Relaxed structures: Pt3Ni5Ge2Si2

In Pt3Ni5Ge2Si2, every Pt atom was replaced by Co, Ru or Pd. Each began in the structure of Pt3Ni5Ge2Si2, and the atoms and the lattice relaxed within its symmetry.

Pt3Ni5Ge2Si2 (P3m1), relaxed in r2SCAN (VASP):
{"group": "P3m1", "cell": {"a": 3.897, "c": 12.088}, "sites": [["Ge", "1b", "1/3", "2/3", 0.0958], ["Ge", "1b", "1/3", "2/3", 0.5701], ["Ni", "1a", 0, 0, 0.1415], ["Ni", "1b", "1/3", "2/3", 0.3793], ["Ni", "1b", "1/3", "2/3", 0.9052], ["Ni", "1c", "2/3", "1/3", 0.0198], ["Ni", "1c", "2/3", "1/3", 0.489], ["Pt", "1a", 0, 0, 0.6496], ["Pt", "1c", "2/3", "1/3", 0.2595], ["Pt", "1c", "2/3", "1/3", 0.7891], ["Si", "1a", 0, 0, 0.34], ["Si", "1a", 0, 0, 0.8611]]}

Co3Ni5Ge2Si2 (P3m1), unstable to distortion according to a learned potential, relaxed in r2SCAN (VASP):
{"group": "P3m1", "cell": {"a": 3.905, "c": 9.947}, "sites": [["Co", "1a", 0, 0, 0.6168], ["Co", "1c", "2/3", "1/3", 0.2525], ["Co", "1c", "2/3", "1/3", 0.7525], ["Ge", "1b", "1/3", "2/3", 0.135], ["Ge", "1b", "1/3", "2/3", 0.6349], ["Ni", "1a", 0, 0, 0.1174], ["Ni", "1b", "1/3", "2/3", 0.3818], ["Ni", "1b", "1/3", "2/3", 0.8835], ["Ni", "1c", "2/3", "1/3", 0.4974], ["Ni", "1c", "2/3", "1/3", 0.9979], ["Si", "1a", 0, 0, 0.3704], ["Si", "1a", 0, 0, 0.86]]}

Ru3Ni5Ge2Si2 (P3m1), relaxed in r2SCAN (VASP):
{"group": "P3m1", "cell": {"a": 4.002, "c": 10.389}, "sites": [["Ge", "1b", "1/3", "2/3", 0.1284], ["Ge", "1b", "1/3", "2/3", 0.6502], ["Ni", "1a", 0, 0, 0.1141], ["Ni", "1b", "1/3", "2/3", 0.4003], ["Ni", "1b", "1/3", "2/3", 0.8921], ["Ni", "1c", "2/3", "1/3", 0.0011], ["Ni", "1c", "2/3", "1/3", 0.4929], ["Ru", "1a", 0, 0, 0.5844], ["Ru", "1c", "2/3", "1/3", 0.2558], ["Ru", "1c", "2/3", "1/3", 0.7549], ["Si", "1a", 0, 0, 0.3533], ["Si", "1a", 0, 0, 0.8724]]}

Pd3Ni5Ge2Si2 (P3m1), unstable to distortion according to a learned potential, relaxed in r2SCAN (VASP):
{"group": "P3m1", "cell": {"a": 3.935, "c": 11.48}, "sites": [["Ge", "1b", "1/3", "2/3", 0.1055], ["Ge", "1b", "1/3", "2/3", 0.5737], ["Ni", "1a", 0, 0, 0.1303], ["Ni", "1b", "1/3", "2/3", 0.3736], ["Ni", "1b", "1/3", "2/3", 0.9034], ["Ni", "1c", "2/3", "1/3", 0.0135], ["Ni", "1c", "2/3", "1/3", 0.4881], ["Pd", "1a", 0, 0, 0.648], ["Pd", "1c", "2/3", "1/3", 0.2529], ["Pd", "1c", "2/3", "1/3", 0.7831], ["Si", "1a", 0, 0, 0.3492], ["Si", "1a", 0, 0, 0.8786]]}

Co3Ni5Ge2Si2 (P3m1), held on the lattice of Pt3Ni5Ge2Si2, relaxed in PBEsol (VASP):
{"group": "P3m1", "cell": {"a": 3.932, "c": 11.54}, "sites": [["Co", "1a", 0, 0, 0.6323], ["Co", "1c", "2/3", "1/3", 0.2717], ["Co", "1c", "2/3", "1/3", 0.7674], ["Ge", "1b", "1/3", "2/3", 0.0987], ["Ge", "1b", "1/3", "2/3", 0.6061], ["Ni", "1a", 0, 0, 0.1488], ["Ni", "1b", "1/3", "2/3", 0.3913], ["Ni", "1b", "1/3", "2/3", 0.8871], ["Ni", "1c", "2/3", "1/3", 0.011], ["Ni", "1c", "2/3", "1/3", 0.5022], ["Si", "1a", 0, 0, 0.3516], ["Si", "1a", 0, 0, 0.8318]]}

Co3Ni5Ge2Si2 (P3m1), held on the lattice of Pt3Ni5Ge2Si2, relaxed in r2SCAN (VASP):
{"group": "P3m1", "cell": {"a": 3.896, "c": 12.096}, "sites": [["Co", "1a", 0, 0, 0.6399], ["Co", "1c", "2/3", "1/3", 0.2752], ["Co", "1c", "2/3", "1/3", 0.7773], ["Ge", "1b", "1/3", "2/3", 0.0924], ["Ge", "1b", "1/3", "2/3", 0.5955], ["Ni", "1a", 0, 0, 0.1492], ["Ni", "1b", "1/3", "2/3", 0.3918], ["Ni", "1b", "1/3", "2/3", 0.8918], ["Ni", "1c", "2/3", "1/3", 0.013], ["Ni", "1c", "2/3", "1/3", 0.5026], ["Si", "1a", 0, 0, 0.3413], ["Si", "1a", 0, 0, 0.83]]}
